Trigonal CdP2SnS6 from first principles

CdP2SnS6 was modelled from CdP2SnS6 (R3; itself made from MnPSe3 by substitution) by rearranging the Cd and Sn atoms into a pattern of space group R-3.

How was it computed?
Quantum ESPRESSO relaxed the cell in rev-vdW-DF2, with SPMS 1.0 norm-conserving PBE pseudopotentials, cutoffs of 50 Ry for the orbitals and 200 Ry for the density, and Gaussian smearing of 0.02 eV. That geometry also served for the hybrid HSE06@PBE (GPAW), SCAN (VASP) and optB88-vdW (VASP).

Computing times, on virtual CPUs of a shared server
Method | k-points | One run
rev-vdW-DF2 (Quantum ESPRESSO) | 3×3×3 | 4.5 min on 4 CPUs
optB88-vdW (VASP) | 3×3×3 | not given
SCAN (VASP) | 3×3×3 | not given
HSE06@PBE (GPAW) | 2×2×2 | not given
One run is the wall time to compute the 20-atom cell from scratch, at fixed geometry with those k-points, plus any analysis of its bands, orbitals and charges, which differs between methods.

The formation energy's elemental references include orthorhombic P and the S8 molecule.

Where are the atoms?
The crystal is trigonal, R-3 (No. 148, hexagonal axes), with a = 6.431 Å, c = 38.818 Å. Its sites are P 6c (0, 0, 0.2795), 6c (0, 0, 0.2212); S 18f (0.3653, 0.0235, 0.1277), 18f (0.3368, 0.2779, 0.0391); Cd 6c (0, 0, 0.0898); Sn 6c (0, 0, 0.4103). Cd has 6 S at 2.71 to 2.81 Å; Sn has 6 S at 2.91 to 2.95 Å.

What does the calculation predict?
Band gap (eV): rev-vdW-DF2 gives 1.36, HSE06@PBE gives 2.12, SCAN gives 1.73, optB88-vdW gives 1.41
Formation energy (eV/atom): rev-vdW-DF2 gives −0.453
Volume per atom (Å³): rev-vdW-DF2 gives 23.17
Harmonic-mean electron mass (m_e): optB88-vdW gives 0.491
Harmonic-mean hole mass (m_e): optB88-vdW gives 1.12

In rev-vdW-DF2 the gap is nearly direct in this ordered cell; the valence edge is mainly S p; the conduction edge is mainly S p and Cd s.